Sc10FeRu (P-1)

Sc10FeRu was derived from Sc5Fe (C2/m) by replacing 50% of the Fe by Ru in an ordered pattern.

Method
r2SCAN: meta-GGA DFT, gave the structure
HSE06: hybrid DFT, relaxed for itself
PBEsol: plane-wave DFT, relaxed for itself

Computing times, on virtual CPUs of a shared AMD EPYC server
Method | k-points | One run
r2SCAN | 6×5×5 | 3.2 min on 1 CPU
PBEsol | 6×5×5 | 2.2 min on 1 CPU
r2SCAN+rVV10 | 6×5×5 | 67 s on 2 CPUs
HISS | 6×5×5 | 2.2 min on 8 CPUs
HSE06 | 6×5×5 | 2.1 min on 8 CPUs
One run is the wall time to compute the 12-atom cell from scratch, at fixed geometry with those k-points, plus any analysis of its bands, orbitals and charges, which differs between methods.

The properties listed below are for a state with no moment on Fe. HSE06 tends to make a metal's bands too wide and its moments too large, so a GGA is often nearer to measurement. The density of states is a broadened average over interpolated bands, and can be 20% or more from the value at the Fermi level itself.

Properties
Property | Method and value
Formation energy (eV/atom) | r2SCAN gives −0.104, HSE06 gives −0.103, PBEsol gives −0.126
Volume per atom (Å³) | r2SCAN gives 21.91, HSE06 gives 22.12, PBEsol gives 20.96
Bulk modulus (GPa) | r2SCAN gives 65, PBEsol gives 67
Density of states within 0.4 eV of E_F (states/eV per atom) | r2SCAN gives 1.07, HSE06 gives 0.76, PBEsol gives 1.19
Shear modulus (GPa) | r2SCAN gives 36, PBEsol gives 35
Debye temperature from elasticity (K) | r2SCAN gives 365, PBEsol gives 357

It has no band gap in r2SCAN, and the states at the Fermi level are mainly Sc d. It has none in HISS or HSE06 either.

Stability
At 0 K, PBEsol finds no imaginary vibration at the zone centre.

Structure
Triclinic, P-1 (No. 2), with a = 5.828 Å, b = 6.568 Å, c = 7.829 Å, α = 102.1°, β = 105.9°, γ = 106.4°
Sc 2i (0.001, 0.251, 0.002), 2i (0.543, 0.693, 0.217), 2i (0.544, 0.187, 0.217), 2i (0.102, 0.113, 0.368), 2i (0.100, 0.621, 0.370)
Ru 1h (1/2, 1/2, 1/2)
Fe 1f (1/2, 0, 1/2)